Relaxed structures: BaSr3Ni4Si4

Biaxial strain was applied to BaSr3Ni4Si4 in the (100) plane. Positive strain is tensile. Indices refer to the conventional cell of the ordered crystal (I4mm). On the tetragonal axes of the simpler crystal in which Sr and Ba aren't told apart, (100) is of the type {110}. The atoms and the rest of the lattice relaxed, so that the only stress is the imposed one.

BaSr3Ni4Si4 (I4mm), relaxed in optPBE-vdW (VASP):
{"group": "I4mm", "cell": {"a": 5.755, "c": 17.626}, "sites": [["Ba", "2a", 0, 0, 0.0921], ["Ni", "8c", 0.2477, 0.2477, 0.7511], ["Si", "2a", 0, 0, 0.3107], ["Si", "2a", 0, 0, 0.8169], ["Si", "4b", 0, 0.5, 0.1886], ["Sr", "2a", 0, 0, 0.6034], ["Sr", "4b", 0, 0.5, 0.3975]]}

BaSr3Ni4Si4 (I4mm), relaxed in r2SCAN+SOC (our DFT code):
{"group": "I4mm", "cell": {"a": 5.69, "c": 18.139}, "sites": [["Ba", "2a", 0, 0, 0.0955], ["Ni", "8c", 0.2478, 0.2478, 0.7512], ["Si", "2a", 0, 0, 0.3071], ["Si", "2a", 0, 0, 0.8127], ["Si", "4b", 0, 0.5, 0.1924], ["Sr", "2a", 0, 0, 0.6075], ["Sr", "4b", 0, 0.5, 0.3939]]}

BaSr3Ni4Si4 (I4mm), relaxed in HSE06 (our DFT code):
{"group": "I4mm", "cell": {"a": 5.704, "c": 18.06}, "sites": [["Ba", "2a", 0, 0, 0.0961], ["Ni", "8c", 0.2475, 0.2475, 0.7511], ["Si", "2a", 0, 0, 0.3051], ["Si", "2a", 0, 0, 0.8115], ["Si", "4b", 0, 0.5, 0.1936], ["Sr", "2a", 0, 0, 0.6072], ["Sr", "4b", 0, 0.5, 0.3943]]}

BaSr3Ni4Si4 (I4mm), relaxed in HSEsol (our DFT code):
{"group": "I4mm", "cell": {"a": 5.652, "c": 17.774}, "sites": [["Ba", "2a", 0, 0, 0.0952], ["Ni", "8c", 0.2475, 0.2475, 0.7511], ["Si", "2a", 0, 0, 0.3056], ["Si", "2a", 0, 0, 0.8122], ["Si", "4b", 0, 0.5, 0.193], ["Sr", "2a", 0, 0, 0.6065], ["Sr", "4b", 0, 0.5, 0.395]]}

BaSr3Ni4Si4 (I4mm), relaxed in rev-vdW-DF2 (CP2K):
{"group": "I4mm", "cell": {"a": 5.712, "c": 17.417}, "sites": [["Ba", "2a", 0, 0, 0.0907], ["Ni", "8c", 0.2474, 0.2474, 0.7512], ["Si", "2a", 0, 0, 0.3108], ["Si", "2a", 0, 0, 0.8175], ["Si", "4b", 0, 0.5, 0.1886], ["Sr", "2a", 0, 0, 0.6038], ["Sr", "4b", 0, 0.5, 0.3976]]}

BaSr3Ni4Si4 (I4mm), +0.75% biaxial strain in the (100) plane, relaxed in r2SCAN (our DFT code):
{"group": "Imm2", "cell": {"a": 5.67, "b": 5.733, "c": 18.273}, "sites": [["Ba", "2b", 0, 0.5, 0.0966], ["Ni", "8e", 0.2479, 0.2523, 0.7512], ["Si", "2a", 0, 0, 0.1929], ["Si", "2a", 0, 0, 0.693], ["Si", "2b", 0, 0.5, 0.3066], ["Si", "2b", 0, 0.5, 0.8119], ["Sr", "2a", 0, 0, 0.3929], ["Sr", "2a", 0, 0, 0.8929], ["Sr", "2b", 0, 0.5, 0.6086]]}

BaSr3Ni4Si4 (I4mm), +0.75% biaxial strain in the (100) plane, relaxed in PBEsol (our DFT code):
{"group": "Imm2", "cell": {"a": 5.634, "b": 5.698, "c": 17.566}, "sites": [["Ba", "2b", 0, 0.5, 0.0943], ["Ni", "8e", 0.2475, 0.2527, 0.7511], ["Si", "2a", 0, 0, 0.1895], ["Si", "2a", 0, 0, 0.6896], ["Si", "2b", 0, 0.5, 0.3094], ["Si", "2b", 0, 0.5, 0.8158], ["Sr", "2a", 0, 0, 0.3958], ["Sr", "2a", 0, 0, 0.8958], ["Sr", "2b", 0, 0.5, 0.6054]]}

BaSr3Ni4Si4 (I4mm), +0.75% biaxial strain in the (100) plane, relaxed in optPBE-vdW (VASP):
{"group": "Imm2", "cell": {"a": 5.732, "b": 5.798, "c": 17.759}, "sites": [["Ba", "2b", 0, 0.5, 0.093], ["Ni", "8e", 0.2478, 0.2523, 0.7511], ["Si", "2a", 0, 0, 0.1892], ["Si", "2a", 0, 0, 0.6893], ["Si", "2b", 0, 0.5, 0.3102], ["Si", "2b", 0, 0.5, 0.8161], ["Sr", "2a", 0, 0, 0.3966], ["Sr", "2a", 0, 0, 0.8966], ["Sr", "2b", 0, 0.5, 0.6044]]}

BaSr3Ni4Si4 (I4mm), +0.75% biaxial strain in the (100) plane, relaxed in r2SCAN+SOC (our DFT code):
{"group": "Imm2", "cell": {"a": 5.669, "b": 5.732, "c": 18.276}, "sites": [["Ba", "2b", 0, 0.5, 0.5965], ["Ni", "8e", 0.2479, 0.2522, 0.2512], ["Si", "2a", 0, 0, 0.193], ["Si", "2a", 0, 0, 0.6929], ["Si", "2b", 0, 0.5, 0.3119], ["Si", "2b", 0, 0.5, 0.8066], ["Sr", "2a", 0, 0, 0.3929], ["Sr", "2a", 0, 0, 0.8929], ["Sr", "2b", 0, 0.5, 0.1086]]}

BaSr3Ni4Si4 (I4mm), +0.75% biaxial strain in the (100) plane, relaxed in HSE06 (our DFT code):
{"group": "Imm2", "cell": {"a": 5.685, "b": 5.746, "c": 18.193}, "sites": [["Ba", "2b", 0, 0.5, 0.097], ["Ni", "8e", 0.2478, 0.2524, 0.7511], ["Si", "2a", 0, 0, 0.1941], ["Si", "2a", 0, 0, 0.6942], ["Si", "2b", 0, 0.5, 0.3046], ["Si", "2b", 0, 0.5, 0.8107], ["Sr", "2a", 0, 0, 0.3933], ["Sr", "2a", 0, 0, 0.8934], ["Sr", "2b", 0, 0.5, 0.6083]]}

BaSr3Ni4Si4 (I4mm), +0.75% biaxial strain in the (100) plane, relaxed in HSEsol (our DFT code):
{"group": "Imm2", "cell": {"a": 5.629, "b": 5.694, "c": 17.903}, "sites": [["Ba", "2b", 0, 0.5, 0.0961], ["Ni", "8e", 0.2474, 0.2526, 0.7511], ["Si", "2a", 0, 0, 0.1936], ["Si", "2a", 0, 0, 0.6935], ["Si", "2b", 0, 0.5, 0.3049], ["Si", "2b", 0, 0.5, 0.8117], ["Sr", "2a", 0, 0, 0.3942], ["Sr", "2a", 0, 0, 0.8943], ["Sr", "2b", 0, 0.5, 0.6073]]}

BaSr3Ni4Si4 (I4mm), +1.5% biaxial strain in the (100) plane, relaxed in r2SCAN (our DFT code):
{"group": "Imm2", "cell": {"a": 5.65, "b": 5.776, "c": 18.409}, "sites": [["Ba", "2b", 0, 0.5, 0.5976], ["Ni", "8e", 0.248, 0.2523, 0.2512], ["Si", "2a", 0, 0, 0.1936], ["Si", "2a", 0, 0, 0.6934], ["Si", "2b", 0, 0.5, 0.3112], ["Si", "2b", 0, 0.5, 0.806], ["Sr", "2a", 0, 0, 0.3919], ["Sr", "2a", 0, 0, 0.8919], ["Sr", "2b", 0, 0.5, 0.1096]]}

BaSr3Ni4Si4 (I4mm), +1.5% biaxial strain in the (100) plane, relaxed in PBEsol (our DFT code):
{"group": "Imm2", "cell": {"a": 5.611, "b": 5.741, "c": 17.697}, "sites": [["Ba", "2b", 0, 0.5, 0.5953], ["Ni", "8e", 0.2476, 0.2528, 0.2511], ["Si", "2a", 0, 0, 0.1903], ["Si", "2a", 0, 0, 0.69], ["Si", "2b", 0, 0.5, 0.3151], ["Si", "2b", 0, 0.5, 0.8089], ["Sr", "2a", 0, 0, 0.3948], ["Sr", "2a", 0, 0, 0.8949], ["Sr", "2b", 0, 0.5, 0.1063]]}

BaSr3Ni4Si4 (I4mm), +1.5% biaxial strain in the (100) plane, relaxed in optPBE-vdW (VASP):
{"group": "Imm2", "cell": {"a": 5.709, "b": 5.841, "c": 17.891}, "sites": [["Ba", "2b", 0, 0.5, 0.0939], ["Ni", "8e", 0.2479, 0.2525, 0.7511], ["Si", "2a", 0, 0, 0.1897], ["Si", "2a", 0, 0, 0.69], ["Si", "2b", 0, 0.5, 0.3096], ["Si", "2b", 0, 0.5, 0.8154], ["Sr", "2a", 0, 0, 0.3958], ["Sr", "2a", 0, 0, 0.8958], ["Sr", "2b", 0, 0.5, 0.6053]]}

BaSr3Ni4Si4 (I4mm), +1.5% biaxial strain in the (100) plane, relaxed in r2SCAN+SOC (our DFT code):
{"group": "Imm2", "cell": {"a": 5.647, "b": 5.775, "c": 18.412}, "sites": [["Ba", "2b", 0, 0.5, 0.5975], ["Ni", "8e", 0.2481, 0.2522, 0.2512], ["Si", "2a", 0, 0, 0.1935], ["Si", "2a", 0, 0, 0.6934], ["Si", "2b", 0, 0.5, 0.3113], ["Si", "2b", 0, 0.5, 0.8062], ["Sr", "2a", 0, 0, 0.392], ["Sr", "2a", 0, 0, 0.892], ["Sr", "2b", 0, 0.5, 0.1096]]}

BaSr3Ni4Si4 (I4mm), +1.5% biaxial strain in the (100) plane, relaxed in HSE06 (our DFT code):
{"group": "Imm2", "cell": {"a": 5.667, "b": 5.789, "c": 18.328}, "sites": [["Ba", "2b", 0, 0.5, 0.098], ["Ni", "8e", 0.2479, 0.2525, 0.7511], ["Si", "2a", 0, 0, 0.1946], ["Si", "2a", 0, 0, 0.6949], ["Si", "2b", 0, 0.5, 0.3039], ["Si", "2b", 0, 0.5, 0.8101], ["Sr", "2a", 0, 0, 0.3924], ["Sr", "2a", 0, 0, 0.8924], ["Sr", "2b", 0, 0.5, 0.6093]]}

BaSr3Ni4Si4 (I4mm), +1.5% biaxial strain in the (100) plane, relaxed in HSEsol (our DFT code):
{"group": "Imm2", "cell": {"a": 5.615, "b": 5.736, "c": 18.036}, "sites": [["Ba", "2b", 0, 0.5, 0.5972], ["Ni", "8e", 0.2477, 0.2528, 0.2511], ["Si", "2a", 0, 0, 0.1943], ["Si", "2a", 0, 0, 0.694], ["Si", "2b", 0, 0.5, 0.3109], ["Si", "2b", 0, 0.5, 0.8044], ["Sr", "2a", 0, 0, 0.3931], ["Sr", "2a", 0, 0, 0.8931], ["Sr", "2b", 0, 0.5, 0.1085]]}

BaSr3Ni4Si4 (I4mm), +2.25% biaxial strain in the (100) plane, relaxed in r2SCAN (our DFT code):
{"group": "Imm2", "cell": {"a": 5.629, "b": 5.819, "c": 18.546}, "sites": [["Ba", "2b", 0, 0.5, 0.0986], ["Ni", "8e", 0.2482, 0.2523, 0.7512], ["Si", "2a", 0, 0, 0.1938], ["Si", "2a", 0, 0, 0.6942], ["Si", "2b", 0, 0.5, 0.3056], ["Si", "2b", 0, 0.5, 0.8106], ["Sr", "2a", 0, 0, 0.391], ["Sr", "2a", 0, 0, 0.891], ["Sr", "2b", 0, 0.5, 0.6106]]}

BaSr3Ni4Si4 (I4mm), +2.25% biaxial strain in the (100) plane, relaxed in PBEsol (our DFT code):
{"group": "Imm2", "cell": {"a": 5.587, "b": 5.783, "c": 17.828}, "sites": [["Ba", "2b", 0, 0.5, 0.5963], ["Ni", "8e", 0.2478, 0.2529, 0.2511], ["Si", "2a", 0, 0, 0.1909], ["Si", "2a", 0, 0, 0.6905], ["Si", "2b", 0, 0.5, 0.3144], ["Si", "2b", 0, 0.5, 0.8084], ["Sr", "2a", 0, 0, 0.3938], ["Sr", "2a", 0, 0, 0.894], ["Sr", "2b", 0, 0.5, 0.1073]]}

BaSr3Ni4Si4 (I4mm), +2.25% biaxial strain in the (100) plane, relaxed in optPBE-vdW (VASP):
{"group": "Imm2", "cell": {"a": 5.686, "b": 5.884, "c": 18.023}, "sites": [["Ba", "2b", 0, 0.5, 0.0948], ["Ni", "8e", 0.248, 0.2525, 0.7511], ["Si", "2a", 0, 0, 0.1902], ["Si", "2a", 0, 0, 0.6905], ["Si", "2b", 0, 0.5, 0.309], ["Si", "2b", 0, 0.5, 0.8148], ["Sr", "2a", 0, 0, 0.395], ["Sr", "2a", 0, 0, 0.895], ["Sr", "2b", 0, 0.5, 0.6062]]}

BaSr3Ni4Si4 (I4mm), +2.25% biaxial strain in the (100) plane, relaxed in r2SCAN+SOC (our DFT code):
{"group": "Imm2", "cell": {"a": 5.623, "b": 5.817, "c": 18.548}, "sites": [["Ba", "2b", 0, 0.5, 0.0985], ["Ni", "8e", 0.2481, 0.2523, 0.7511], ["Si", "2a", 0, 0, 0.1938], ["Si", "2a", 0, 0, 0.694], ["Si", "2b", 0, 0.5, 0.3057], ["Si", "2b", 0, 0.5, 0.8107], ["Sr", "2a", 0, 0, 0.3911], ["Sr", "2a", 0, 0, 0.8911], ["Sr", "2b", 0, 0.5, 0.6105]]}

BaSr3Ni4Si4 (I4mm), +2.25% biaxial strain in the (100) plane, relaxed in HSE06 (our DFT code):
{"group": "Imm2", "cell": {"a": 5.649, "b": 5.832, "c": 18.463}, "sites": [["Ba", "2b", 0, 0.5, 0.5991], ["Ni", "8e", 0.248, 0.2528, 0.2511], ["Si", "2a", 0, 0, 0.1958], ["Si", "2a", 0, 0, 0.6953], ["Si", "2b", 0, 0.5, 0.3092], ["Si", "2b", 0, 0.5, 0.8031], ["Sr", "2a", 0, 0, 0.3913], ["Sr", "2a", 0, 0, 0.8913], ["Sr", "2b", 0, 0.5, 0.1105]]}

BaSr3Ni4Si4 (I4mm), +2.25% biaxial strain in the (100) plane, relaxed in HSEsol (our DFT code):
{"group": "Imm2", "cell": {"a": 5.597, "b": 5.779, "c": 18.169}, "sites": [["Ba", "2b", 0, 0.5, 0.5982], ["Ni", "8e", 0.2478, 0.2529, 0.2511], ["Si", "2a", 0, 0, 0.1951], ["Si", "2a", 0, 0, 0.6947], ["Si", "2b", 0, 0.5, 0.3101], ["Si", "2b", 0, 0.5, 0.8036], ["Sr", "2a", 0, 0, 0.392], ["Sr", "2a", 0, 0, 0.8921], ["Sr", "2b", 0, 0.5, 0.1096]]}

BaSr3Ni4Si4 (I4mm), +2.25% biaxial strain in the (100) plane, relaxed in rev-vdW-DF2 (CP2K):
{"group": "Imm2", "cell": {"a": 5.639, "b": 5.841, "c": 17.805}, "sites": [["Ba", "2b", 0, 0.5, 0.0933], ["Ni", "8e", 0.2476, 0.2529, 0.7512], ["Si", "2a", 0, 0, 0.1902], ["Si", "2a", 0, 0, 0.6905], ["Si", "2b", 0, 0.5, 0.309], ["Si", "2b", 0, 0.5, 0.8155], ["Sr", "2a", 0, 0, 0.3952], ["Sr", "2a", 0, 0, 0.8952], ["Sr", "2b", 0, 0.5, 0.6064]]}

BaSr3Ni4Si4 (I4mm), +2.25% biaxial strain in the (100) plane, other dimensions held, relaxed in r2SCAN (our DFT code):
{"group": "Imm2", "cell": {"a": 5.69, "b": 5.819, "c": 18.546}, "sites": [["Ba", "2b", 0, 0.5, 0.0993], ["Ni", "8e", 0.2482, 0.2521, 0.7512], ["Si", "2a", 0, 0, 0.1944], ["Si", "2a", 0, 0, 0.6946], ["Si", "2b", 0, 0.5, 0.3051], ["Si", "2b", 0, 0.5, 0.81], ["Sr", "2a", 0, 0, 0.3901], ["Sr", "2a", 0, 0, 0.8902], ["Sr", "2b", 0, 0.5, 0.6116]]}

BaSr3Ni4Si4 (I4mm), +2.25% biaxial strain in the (100) plane, other dimensions held, relaxed in PBEsol (our DFT code):
{"group": "Imm2", "cell": {"a": 5.656, "b": 5.783, "c": 17.828}, "sites": [["Ba", "2b", 0, 0.5, 0.597], ["Ni", "8e", 0.2478, 0.2527, 0.2511], ["Si", "2a", 0, 0, 0.1916], ["Si", "2a", 0, 0, 0.6913], ["Si", "2b", 0, 0.5, 0.3137], ["Si", "2b", 0, 0.5, 0.8077], ["Sr", "2a", 0, 0, 0.3929], ["Sr", "2a", 0, 0, 0.893], ["Sr", "2b", 0, 0.5, 0.1085]]}

BaSr3Ni4Si4 (I4mm), +2.25% biaxial strain in the (100) plane, other dimensions held, relaxed in optPBE-vdW (VASP):
{"group": "Imm2", "cell": {"a": 5.755, "b": 5.884, "c": 18.023}, "sites": [["Ba", "2b", 0, 0.5, 0.0956], ["Ni", "8e", 0.2481, 0.2523, 0.7511], ["Si", "2a", 0, 0, 0.1909], ["Si", "2a", 0, 0, 0.6911], ["Si", "2b", 0, 0.5, 0.3085], ["Si", "2b", 0, 0.5, 0.814], ["Sr", "2a", 0, 0, 0.394], ["Sr", "2a", 0, 0, 0.894], ["Sr", "2b", 0, 0.5, 0.6073]]}

BaSr3Ni4Si4 (I4mm), +2.25% biaxial strain in the (100) plane, other dimensions held, relaxed in r2SCAN+SOC (our DFT code):
{"group": "Imm2", "cell": {"a": 5.689, "b": 5.817, "c": 18.548}, "sites": [["Ba", "2b", 0, 0.5, 0.5992], ["Ni", "8e", 0.2482, 0.2521, 0.2512], ["Si", "2a", 0, 0, 0.1946], ["Si", "2a", 0, 0, 0.6945], ["Si", "2b", 0, 0.5, 0.31], ["Si", "2b", 0, 0.5, 0.8051], ["Sr", "2a", 0, 0, 0.3902], ["Sr", "2a", 0, 0, 0.8902], ["Sr", "2b", 0, 0.5, 0.1116]]}

BaSr3Ni4Si4 (I4mm), +2.25% biaxial strain in the (100) plane, other dimensions held, relaxed in HSE06 (our DFT code):
{"group": "Imm2", "cell": {"a": 5.703, "b": 5.832, "c": 18.463}, "sites": [["Ba", "2b", 0, 0.5, 0.5996], ["Ni", "8e", 0.2479, 0.2527, 0.2511], ["Si", "2a", 0, 0, 0.196], ["Si", "2a", 0, 0, 0.6957], ["Si", "2b", 0, 0.5, 0.309], ["Si", "2b", 0, 0.5, 0.8027], ["Sr", "2a", 0, 0, 0.3907], ["Sr", "2a", 0, 0, 0.8907], ["Sr", "2b", 0, 0.5, 0.1111]]}

BaSr3Ni4Si4 (I4mm), +2.25% biaxial strain in the (100) plane, other dimensions held, relaxed in HSEsol (our DFT code):
{"group": "Imm2", "cell": {"a": 5.651, "b": 5.779, "c": 18.169}, "sites": [["Ba", "2b", 0, 0.5, 0.0987], ["Ni", "8e", 0.2477, 0.2529, 0.7511], ["Si", "2a", 0, 0, 0.195], ["Si", "2a", 0, 0, 0.6954], ["Si", "2b", 0, 0.5, 0.3032], ["Si", "2b", 0, 0.5, 0.8099], ["Sr", "2a", 0, 0, 0.3915], ["Sr", "2a", 0, 0, 0.8915], ["Sr", "2b", 0, 0.5, 0.6102]]}
